RuNi3Cu3 (I4mm)

This crystal was built from CoNi3Cu3 (I4mm; itself made from Cu by substitution) by replacing Co by Ru.

How was it computed?
PBEsol: plane-wave DFT (VASP), gave the structure
MACE-MPA-0: machine-learned potential, relaxed for itself
r2SCAN: meta-GGA DFT (VASP), at the PBEsol geometry

Computing times, on virtual CPUs of a shared Intel Xeon server
Method | k-points | One run
PBEsol (VASP) | 16×16×16 | not given
r2SCAN (VASP) | 16×16×16 | not given
MACE-MPA-0 | n/a | under 1 s on 1 CPU
PBEsol+DMFT (w2dynamics) | 14×14×14 | 13 min on 16 CPUs
One run is the wall time to compute the 7-atom cell from scratch, at fixed geometry with those k-points, plus any analysis of its bands, orbitals and charges, which differs between methods. DMFT's k-points and times are for primitive cells, which can have fewer atoms, and one run covers its bands and all the iterations of its loop.

The density of states is a broadened average over interpolated bands, and can be 20% or more from the value at the Fermi level itself. The spins were started parallel, and another order may lie lower. The k-mesh alone can make changes of about 3% in the density of states, so its trend here is hardly resolved.

Where are the atoms?
data_RuNi3Cu3
_symmetry_space_group_name_H-M 'I4mm'
_symmetry_Int_Tables_number 107
_cell_length_a 2.499
_cell_length_b 2.499
_cell_length_c 25.303
_cell_angle_alpha 90
_cell_angle_beta 90
_cell_angle_gamma 90
loop_
_atom_site_label
_atom_site_fract_x
_atom_site_fract_y
_atom_site_fract_z
Ru1 0 0 0.5723
Ni1 0 0 0.7211
Ni2 0 0 0.2869
Ni3 0 0 0.8528
Cu1 0 0 0.9943
Cu2 0 0 0.1505
Cu3 0 0 0.4222

What does the calculation predict?
Property | Method and value
Formation energy (eV/atom) | PBEsol gives 0.122, MACE-MPA-0 gives 0.121
Spin moment per atom (μB) | PBEsol gives 0.22, r2SCAN gives 0.33
Volume per atom (Å³) | PBEsol gives 11.28, MACE-MPA-0 gives 11.88
Bulk modulus (GPa) | MACE-MPA-0 gives 179
Density of states at E_F (states/eV per atom) | PBEsol gives 1.09, r2SCAN gives 0.84

It has no band gap in PBEsol, and the states at the Fermi level are mainly Ni d and Ru d. Dynamical mean-field theory (PBEsol+DMFT in w2dynamics; U = 8.5 eV and J = 0.93 eV on Ni d; U = 4.7 eV and J = 0.62 eV on Ru d) describes the paramagnet at 600 K. Such results depend on U and J. The paramagnet is a Fermi liquid. It has a mass enhancement of 1.9 and no large unscreened d moment.

What is known of its stability?
At 0 K, MACE-MPA-0 finds no imaginary vibration at the zone centre. In PBEsol it is unstable against its elements.